Tetragonal Ni4BSi from first principles

This crystal was built from Pt4BSi (C2/m) by replacing Pt by Ni.

How was it computed?
We optimised the atoms and lattice with plane-wave r2SCAN in our DFT code, keeping the symmetry. We then ran RPA@r2SCAN (VASP) on the result. For comparison we relaxed it with the hybrid HSE06 (our DFT code) and PBEsol (our DFT code).

Computing times, on virtual CPUs of a shared AMD EPYC server
Method | k-points | One run
r2SCAN (our DFT code) | 10×10×7 | 65 s on 1 CPU
PBEsol (our DFT code) | 10×10×7 | 26 s on 1 CPU
r2SCAN+rVV10 (our DFT code) | 10×10×7 | 35 s on 1 CPU
HSE06 (our DFT code) | 8×8×6 | 37 s on 4 CPUs
RPA@r2SCAN (VASP) | n/a | not given
One run is the wall time to compute the 6-atom cell from scratch, at fixed geometry with those k-points, plus any analysis of its bands, orbitals and charges, which differs between methods. The RPA's time for a cell covers about twenty starts of its program, on the primitive cell and several k-meshes, which count as one run.

The properties listed below are for a state with no moment on Ni. The RPA's numerical error is about 5 meV per atom in a crystal with a clear gap and 15 in one without, or at times three times that, so it doesn't resolve smaller differences. Its formation energies count from magnetic elements whose own energies can be 0.1 to 0.2 eV per atom off. HSE06 tends to make a metal's bands too wide and its moments too large, so a GGA is often nearer to measurement. The density of states is a broadened average over interpolated bands, and can be 20% or more from the value at the Fermi level itself.

Where are the atoms?
Tetragonal, P4/mmm (No. 123), with a = 3.531 Å, c = 5.148 Å
B 1d (1/2, 1/2, 1/2)
Si 1a (0, 0, 0)
Ni 4i (0, 1/2, 0.271)

What is known of its stability?
At 0 K, PBEsol finds no imaginary vibration at the zone centre, though the machine-learned potential MACE-MPA-0 finds a vibration that is very soft or unstable.

What does the calculation predict?
Property | Method and value
Formation energy (eV/atom) | r2SCAN gives −0.291, HSE06 gives −0.255, PBEsol gives −0.331, RPA@r2SCAN gives −0.173
Volume per atom (Å³) | r2SCAN gives 10.70, HSE06 gives 10.60, PBEsol gives 10.63
Density of states at E_F (states/eV per atom) | r2SCAN gives 0.29, HSE06 gives 0.15, PBEsol gives 0.33
Highest phonon at Γ (cm⁻¹) | PBEsol gives 517

It has no band gap in r2SCAN, and the states at the Fermi level are mainly Ni d. It has none in HSE06 either.